Relaxed structures: GaAlPSb

Biaxial strain was applied to GaAlPSb in the (010) plane. Positive strain is tensile. Indices refer to the conventional cell of the ordered crystal (Pmm2). On the tetragonal axes of the simpler crystal in which Al and Ga aren't told apart, (010) is of the type {100}. The atoms and the rest of the lattice relaxed, so that the only stress is the imposed one.

GaAlPSb (Pmm2), -2% biaxial strain in the (010) plane, relaxed in PBEsol (our DFT code):
{"group": "Pmm2", "cell": {"a": 4.007, "b": 4.148, "c": 5.686}, "sites": [["Al", "1a", 0, 0, 0.9679], ["Ga", "1d", 0.5, 0.5, 0.5245], ["P", "1b", 0, 0.5, 0.7534], ["Sb", "1c", 0.5, 0, 0.2542]]}

GaAlPSb (Pmm2), -2% biaxial strain in the (010) plane, relaxed in LDA (GPAW):
{"group": "Pmm2", "cell": {"a": 3.985, "b": 4.118, "c": 5.643}, "sites": [["Al", "1a", 0, 0, 0.9688], ["Ga", "1d", 0.5, 0.5, 0.5227], ["P", "1b", 0, 0.5, 0.7547], ["Sb", "1c", 0.5, 0, 0.2538]]}

GaAlPSb (Pmm2), -2% biaxial strain in the (010) plane, relaxed in r2SCAN (our DFT code):
{"group": "Pmm2", "cell": {"a": 4.02, "b": 4.152, "c": 5.705}, "sites": [["Al", "1a", 0, 0, 0.9687], ["Ga", "1d", 0.5, 0.5, 0.5242], ["P", "1b", 0, 0.5, 0.7535], ["Sb", "1c", 0.5, 0, 0.2536]]}

GaAlPSb (Pmm2), -1% biaxial strain in the (010) plane, relaxed in PBEsol (our DFT code):
{"group": "Pmm2", "cell": {"a": 4.048, "b": 4.12, "c": 5.744}, "sites": [["Al", "1a", 0, 0, 0.9698], ["Ga", "1d", 0.5, 0.5, 0.5255], ["P", "1b", 0, 0.5, 0.752], ["Sb", "1c", 0.5, 0, 0.2528]]}

GaAlPSb (Pmm2), -1% biaxial strain in the (010) plane, relaxed in LDA (GPAW):
{"group": "Pmm2", "cell": {"a": 4.026, "b": 4.089, "c": 5.7}, "sites": [["Al", "1a", 0, 0, 0.9707], ["Ga", "1d", 0.5, 0.5, 0.5238], ["P", "1b", 0, 0.5, 0.7531], ["Sb", "1c", 0.5, 0, 0.2524]]}

GaAlPSb (Pmm2), -1% biaxial strain in the (010) plane, relaxed in r2SCAN (our DFT code):
{"group": "Pmm2", "cell": {"a": 4.061, "b": 4.126, "c": 5.763}, "sites": [["Al", "1a", 0, 0, 0.9704], ["Ga", "1d", 0.5, 0.5, 0.525], ["P", "1b", 0, 0.5, 0.7522], ["Sb", "1c", 0.5, 0, 0.2523]]}

GaAlPSb (Pmm2), +1% biaxial strain in the (010) plane, relaxed in PBEsol (our DFT code):
{"group": "Pmm2", "cell": {"a": 4.072, "b": 4.129, "c": 5.86}, "sites": [["Al", "1a", 0, 0, 0.0271], ["Ga", "1d", 0.5, 0.5, 0.4731], ["P", "1c", 0.5, 0, 0.2502], ["Sb", "1b", 0, 0.5, 0.7497]]}

GaAlPSb (Pmm2), +1% biaxial strain in the (010) plane, relaxed in LDA (GPAW):
{"group": "Pmm2", "cell": {"a": 4.04, "b": 4.107, "c": 5.816}, "sites": [["Al", "1a", 0, 0, 0.0261], ["Ga", "1d", 0.5, 0.5, 0.4746], ["P", "1c", 0.5, 0, 0.2494], ["Sb", "1b", 0, 0.5, 0.7499]]}

GaAlPSb (Pmm2), +2% biaxial strain in the (010) plane, relaxed in PBEsol (our DFT code):
{"group": "Pmm2", "cell": {"a": 4.051, "b": 4.17, "c": 5.918}, "sites": [["Al", "1a", 0, 0, 0.0258], ["Ga", "1d", 0.5, 0.5, 0.4725], ["P", "1c", 0.5, 0, 0.251], ["Sb", "1b", 0, 0.5, 0.7507]]}

GaAlPSb (Pmm2), +2% biaxial strain in the (010) plane, relaxed in LDA (GPAW):
{"group": "Pmm2", "cell": {"a": 4.019, "b": 4.148, "c": 5.873}, "sites": [["Al", "1a", 0, 0, 0.0248], ["Ga", "1d", 0.5, 0.5, 0.4739], ["P", "1c", 0.5, 0, 0.2503], ["Sb", "1b", 0, 0.5, 0.7509]]}

GaAlPSb (Pmm2), +2% biaxial strain in the (010) plane, other dimensions held, relaxed in PBEsol (our DFT code):
{"group": "Pmm2", "cell": {"a": 4.095, "b": 4.17, "c": 5.918}, "sites": [["Al", "1a", 0, 0, 0.0264], ["Ga", "1d", 0.5, 0.5, 0.4734], ["P", "1c", 0.5, 0, 0.2502], ["Sb", "1b", 0, 0.5, 0.75]]}

GaAlPSb (Pmm2), +2% biaxial strain in the (010) plane, other dimensions held, relaxed in LDA (GPAW):
{"group": "Pmm2", "cell": {"a": 4.063, "b": 4.148, "c": 5.873}, "sites": [["Al", "1a", 0, 0, 0.0255], ["Ga", "1d", 0.5, 0.5, 0.4748], ["P", "1c", 0.5, 0, 0.2495], ["Sb", "1b", 0, 0.5, 0.7501]]}

GaAlPSb (Pmm2), +2% biaxial strain in the (010) plane, other dimensions held, relaxed in r2SCAN (our DFT code):
{"group": "Pmm2", "cell": {"a": 4.103, "b": 4.185, "c": 5.938}, "sites": [["Al", "1a", 0, 0, 0.026], ["Ga", "1d", 0.5, 0.5, 0.4741], ["P", "1c", 0.5, 0, 0.2496], ["Sb", "1b", 0, 0.5, 0.7503]]}
